La4Zn4InSn3 (Pm)

La4Zn4InSn3 was built from LaZnAl (C2/m) by replacing 25% of the Al by In in an ordered pattern, then replacing Al by Sn.

The geometry is from r2SCAN (our DFT code, 500 eV cutoff) under symmetry constraints. Values from the hybrid HSE06 (our DFT code) and PBEsol (our DFT code) follow a separate relaxation.

Computing times, on virtual CPUs of a shared AMD EPYC server
Method | k-points | One run
r2SCAN (our DFT code) | 7×4×4 | 2.9 min on 1 CPU
r2SCAN (VASP) | 7×4×4 | not given
PBEsol (our DFT code) | 7×4×4 | 2 min on 1 CPU
r2SCAN+SOC (our DFT code) | 7×4×4 | 3.7 min on 4 CPUs
HISS (our DFT code) | 7×4×4 | 3.5 min on 8 CPUs
HSE06 (our DFT code) | 7×4×4 | 1.8 min on 8 CPUs
One run is the wall time to compute the 12-atom cell from scratch, at fixed geometry with those k-points, plus any analysis of its bands, orbitals and charges, which differs between methods.

HSE06 tends to make a metal's bands too wide and its moments too large, so a GGA is often nearer to measurement. The density of states is a broadened average over interpolated bands, and can be 20% or more from the value at the Fermi level itself.

data_La4Zn4InSn3
_symmetry_space_group_name_H-M 'Pm'
_symmetry_Int_Tables_number 6
_cell_length_a 7.571
_cell_length_b 4.52
_cell_length_c 8.985
_cell_angle_alpha 90
_cell_angle_beta 92.77
_cell_angle_gamma 90
loop_
_atom_site_label
_atom_site_fract_x
_atom_site_fract_y
_atom_site_fract_z
In1 0.9347 0 0.689
Sn1 0.4448 0.5 0.1881
Sn2 0.0509 0 0.3166
Sn3 0.5656 0.5 0.8089
Zn1 0.5621 0 0.6366
Zn2 0.0654 0.5 0.1417
Zn3 0.4304 0 0.3603
Zn4 0.9467 0.5 0.8587
La1 0.7438 0 0.0537
La2 0.2443 0.5 0.5543
La3 0.2569 0 0.9459
La4 0.7544 0.5 0.4463

Formation energy (eV/atom): r2SCAN gives −0.633, HSE06 gives −0.648, PBEsol gives −0.580
Volume per atom (Å³): r2SCAN gives 25.59, HSE06 gives 25.75, PBEsol gives 24.49
Density of states within 0.4 eV of E_F (states/eV per atom): r2SCAN gives 0.52, HSE06 gives 0.46, PBEsol gives 0.63

It has no band gap in r2SCAN. It has none in HISS or HSE06 either.

At 0 K, the machine-learned potential PET-OMat-S finds no imaginary vibration in a supercell of 24 atoms.